Relaxed structures: HfTi4S10

One point defect at a time was put into HfTi4S10: S vacancy (site 3 of 5); S vacancy (site 5 of 5); Ti vacancy (site 1 of 2). The perfect cell has 45 atoms. Its lattice was held, and the atoms relaxed.

HfTi4S10 (P-3m1), relaxed in rVV10:
{"group": "P-3m1", "cell": {"a": 3.494, "c": 28.669}, "sites": [["Hf", "1b", 0, 0, 0.5], ["S", "2d", "1/3", "2/3", 0.1477], ["S", "2d", "1/3", "2/3", 0.3455], ["S", "2d", "1/3", "2/3", 0.5534], ["S", "2d", "1/3", "2/3", 0.7522], ["S", "2d", "1/3", "2/3", 0.95], ["Ti", "2c", 0, 0, 0.0989], ["Ti", "2c", 0, 0, 0.2966]]}

A neutral S vacancy (site 3 of 5) in HfTi4S10 (P-3m1), 45-atom cell, relaxed in r2SCAN+D3(BJ):
{"group": "P31m", "cell": {"a": 5.985, "c": 28.631}, "sites": [["Hf", "3c", 0, 0.6667, 0.5], ["S", "1a", 0, 0, 0.3449], ["S", "1a", 0, 0, 0.5528], ["S", "1a", 0, 0, 0.7519], ["S", "1a", 0, 0, 0.9495], ["S", "2b", "1/3", "2/3", 0.1482], ["S", "2b", "1/3", "2/3", 0.3449], ["S", "2b", "1/3", "2/3", 0.5528], ["S", "2b", "1/3", "2/3", 0.7519], ["S", "2b", "1/3", "2/3", 0.9498], ["S", "3c", 0, 0.3007, 0.052], ["S", "3c", 0, 0.3327, 0.248], ["S", "3c", 0, 0.3333, 0.8529], ["S", "3c", 0, 0.3333, 0.4472], ["S", "3c", 0, 0.3333, 0.6552], ["Ti", "3c", 0, 0.6099, 0.0961], ["Ti", "3c", 0, 0.6662, 0.901], ["Ti", "3c", 0, 0.6666, 0.2968], ["Ti", "3c", 0, 0.6667, 0.7035]]}

A neutral S vacancy (site 3 of 5) in HfTi4S10 (P-3m1), 45-atom cell, relaxed in rVV10:
{"group": "P31m", "cell": {"a": 6.052, "c": 28.669}, "sites": [["Hf", "3c", 0, 0.3333, 0.5], ["S", "1a", 0, 0, 0.0502], ["S", "1a", 0, 0, 0.2478], ["S", "1a", 0, 0, 0.4466], ["S", "1a", 0, 0, 0.6544], ["S", "2b", "1/3", "2/3", 0.0498], ["S", "2b", "1/3", "2/3", 0.2478], ["S", "2b", "1/3", "2/3", 0.4466], ["S", "2b", "1/3", "2/3", 0.6544], ["S", "2b", "1/3", "2/3", 0.8509], ["S", "3c", 0, 0.6667, 0.3455], ["S", "3c", 0, 0.6667, 0.5534], ["S", "3c", 0, 0.6667, 0.1478], ["S", "3c", 0, 0.6674, 0.7523], ["S", "3c", 0, 0.6993, 0.9482], ["Ti", "3c", 0, 0.3333, 0.2967], ["Ti", "3c", 0, 0.3334, 0.703], ["Ti", "3c", 0, 0.3339, 0.0992], ["Ti", "3c", 0, 0.3911, 0.9037]]}

A neutral S vacancy (site 5 of 5) in HfTi4S10 (P-3m1), 45-atom cell, relaxed in r2SCAN+D3(BJ):
{"group": "P31m", "cell": {"a": 5.985, "c": 28.631}, "sites": [["Hf", "3c", 0, 0.6689, 0.4991], ["S", "1a", 0, 0, 0.1475], ["S", "1a", 0, 0, 0.3455], ["S", "1a", 0, 0, 0.7514], ["S", "1a", 0, 0, 0.9495], ["S", "2b", "1/3", "2/3", 0.1475], ["S", "2b", "1/3", "2/3", 0.3454], ["S", "2b", "1/3", "2/3", 0.5529], ["S", "2b", "1/3", "2/3", 0.7514], ["S", "2b", "1/3", "2/3", 0.9495], ["S", "3c", 0, 0.3323, 0.6546], ["S", "3c", 0, 0.3333, 0.0508], ["S", "3c", 0, 0.3333, 0.8528], ["S", "3c", 0, 0.3334, 0.2486], ["S", "3c", 0, 0.343, 0.4471], ["Ti", "3c", 0, 0.6666, 0.7033], ["Ti", "3c", 0, 0.6667, 0.9012], ["Ti", "3c", 0, 0.6667, 0.0991], ["Ti", "3c", 0, 0.6668, 0.2968]]}

A neutral S vacancy (site 5 of 5) in HfTi4S10 (P-3m1), 45-atom cell, relaxed in rVV10:
{"group": "P31m", "cell": {"a": 6.052, "c": 28.669}, "sites": [["Hf", "3c", 0, 0.3381, 0.5009], ["S", "1a", 0, 0, 0.0501], ["S", "1a", 0, 0, 0.2485], ["S", "1a", 0, 0, 0.6536], ["S", "1a", 0, 0, 0.8518], ["S", "2b", "1/3", "2/3", 0.0501], ["S", "2b", "1/3", "2/3", 0.2485], ["S", "2b", "1/3", "2/3", 0.4461], ["S", "2b", "1/3", "2/3", 0.6537], ["S", "2b", "1/3", "2/3", 0.8518], ["S", "3c", 0, 0.6618, 0.5535], ["S", "3c", 0, 0.6665, 0.7515], ["S", "3c", 0, 0.6667, 0.1479], ["S", "3c", 0, 0.6667, 0.9496], ["S", "3c", 0, 0.6678, 0.3464], ["Ti", "3c", 0, 0.3332, 0.7029], ["Ti", "3c", 0, 0.3333, 0.9008], ["Ti", "3c", 0, 0.3333, 0.099], ["Ti", "3c", 0, 0.3335, 0.2972]]}

A neutral Ti vacancy (site 1 of 2) in HfTi4S10 (P-3m1), 45-atom cell, relaxed in r2SCAN+D3(BJ):
44
Lattice="5.1832 2.9925 0 5.1832 -2.9925 0 0 0 -28.6307" pbc="T T T"
S 3.677 -1.88 -27.201
S 1.945 1.11 -27.198
S 5.404 1.115 -27.2
Ti 0.226 0.114 -25.802
Ti 3.682 0.11 -25.826
Ti 7.134 0.112 -25.826
S 1.954 -0.889 -24.427
S 5.401 -0.875 -24.429
S 3.684 2.115 -24.443
S 2.23 1.169 -21.786
S 3.831 -1.849 -21.128
S 5.526 1.487 -20.955
Ti 6.888 -0.297 -20.169
Ti 3.494 0.306 -20.126
S 4.852 -1.481 -19.347
S 6.542 1.856 -19.171
S 8.147 -1.163 -18.508
S 6.676 -2.105 -15.807
S 4.957 0.889 -15.817
S 8.408 0.895 -15.819
Hf 3.228 -0.106 -14.301
Hf 6.682 -0.106 -14.302
Hf 10.136 -0.108 -14.304
S 4.956 -1.104 -12.793
S 8.412 -1.102 -12.794
S 6.684 1.89 -12.793
S 6.833 -2.027 -9.869
S 5.105 0.965 -9.869
S 8.561 0.965 -9.869
Ti 3.383 -0.037 -8.486
Ti 6.838 -0.037 -8.486
Ti 10.294 -0.037 -8.486
S 5.111 -1.027 -7.104
S 8.566 -1.027 -7.104
S 6.838 1.965 -7.104
S 3.524 -1.953 -4.22
S 6.979 -1.953 -4.22
S 5.251 1.039 -4.22
Ti 5.251 -2.95 -2.837
Ti 3.523 0.043 -2.836
Ti 6.979 0.043 -2.836
S 1.801 -0.953 -1.454
S 5.257 -0.953 -1.454
S 8.712 -0.953 -1.454

A neutral Ti vacancy (site 1 of 2) in HfTi4S10 (P-3m1), 45-atom cell, relaxed in rVV10:
44
Lattice="5.241 3.0259 0 5.241 -3.0259 0 0 0 -28.6691" pbc="T T T"
S 3.712 -1.896 -27.242
S 1.958 1.127 -27.24
S 5.458 1.135 -27.241
Ti 3.718 0.11 -25.855
Ti 7.207 0.113 -25.857
Ti 0.225 0.116 -25.816
S 3.716 2.145 -24.451
S 1.969 -0.895 -24.433
S 5.453 -0.878 -24.435
S 2.263 1.188 -21.819
S 3.888 -1.857 -21.16
S 5.608 1.508 -20.996
Ti 6.956 -0.31 -20.174
Ti 3.564 0.327 -20.157
S 4.91 -1.492 -19.338
S 6.628 1.873 -19.174
S 8.255 -1.172 -18.513
S 6.759 -2.13 -15.858
S 5.019 0.894 -15.866
S 8.507 0.905 -15.868
Hf 3.27 -0.109 -14.329
Hf 6.763 -0.109 -14.331
Hf 10.256 -0.112 -14.335
S 5.017 -1.117 -12.803
S 8.511 -1.117 -12.803
S 6.765 1.907 -12.802
S 6.906 -2.055 -9.907
S 5.159 0.971 -9.907
S 8.653 0.971 -9.907
Ti 3.419 -0.049 -8.507
Ti 6.913 -0.049 -8.507
Ti 5.166 2.977 -8.506
S 5.163 -1.044 -7.107
S 8.657 -1.044 -7.106
S 6.91 1.982 -7.107
S 3.556 -1.973 -4.24
S 7.051 -1.973 -4.24
S 5.304 1.052 -4.24
Ti 5.299 -2.981 -2.841
Ti 3.552 0.045 -2.839
Ti 7.046 0.045 -2.839
S 1.814 -0.962 -1.439
S 5.308 -0.962 -1.439
S 8.802 -0.962 -1.439
